Crystal record: CdRhBr6 (R-3)

This crystal was modelled from CdRhF6 (R-3) by replacing F by Br.

Structure relaxed by r2SCAN in the program VASP. Relaxed separately: PBEsol (Quantum ESPRESSO) and the machine-learned potential SevenNet-0.

Computing times, on virtual CPUs of a shared Intel Xeon server
Method | k-points | One run
r2SCAN (VASP) | 7×7×7 | not given
r2SCAN (GPAW) | 7×7×7 | 5.6 min on 8 CPUs
PBEsol (Quantum ESPRESSO) | 7×7×7 | not given
MS0 (VASP) | 7×7×7 | not given
SevenNet-0 | n/a | under 1 s on 1 CPU
PBEsol+DMFT (w2dynamics) | 6×6×6 | not given
One run is the wall time to compute the 8-atom cell from scratch, at fixed geometry with those k-points, plus any analysis of its bands, orbitals and charges, which differs between methods. DMFT's k-points and times are for primitive cells, which can have fewer atoms, and one run covers its bands and all the iterations of its loop.

The formation energy's elemental references include the Br2 molecule. The density of states is a broadened average over interpolated bands, and can be 20% or more from the value at the Fermi level itself.

The crystal is trigonal (R-3). Its primitive cell in POSCAR format:
CdRhBr6
1.0
3.2587 1.8814 5.8419
-3.2587 1.8814 5.8419
0 -3.7628 5.8419
Br Rh Cd
6 1 1
Direct
0.9064 0.2764 0.5557
0.0936 0.7236 0.4443
0.2764 0.5557 0.9064
0.7236 0.4443 0.0936
0.5557 0.9064 0.2764
0.4443 0.0936 0.7236
0.5 0.5 0.5
0 0 0

Property | r2SCAN | PBEsol | SevenNet-0
Formation energy (eV/atom) | −0.692 | −0.604 | −0.597
Volume per atom (Å³) | 26.86 | 25.62 | 29.44
Bulk modulus (GPa) | n/a | n/a | 18
Density of states at E_F (states/eV per atom) | 0.78 | 0.71 | n/a

It has no band gap in r2SCAN, and the states at the Fermi level are mainly Br p and Rh d. The hybrid HSE06 in the program VASP has no result, as it failed a test of convergence. Dynamical mean-field theory (PBEsol+DMFT in w2dynamics; U = 4.5 eV and J = 0.67 eV on Rh d; a static U of 3 eV on Br p) describes the paramagnet at 600 K. Such results depend on U and J, and some true Mott insulators stay metals. The paramagnet is a Fermi liquid. It has a mass enhancement of 1.1 and no large unscreened d moment.

At 0 K, SevenNet-0 finds no imaginary vibration in a supercell of 64 atoms.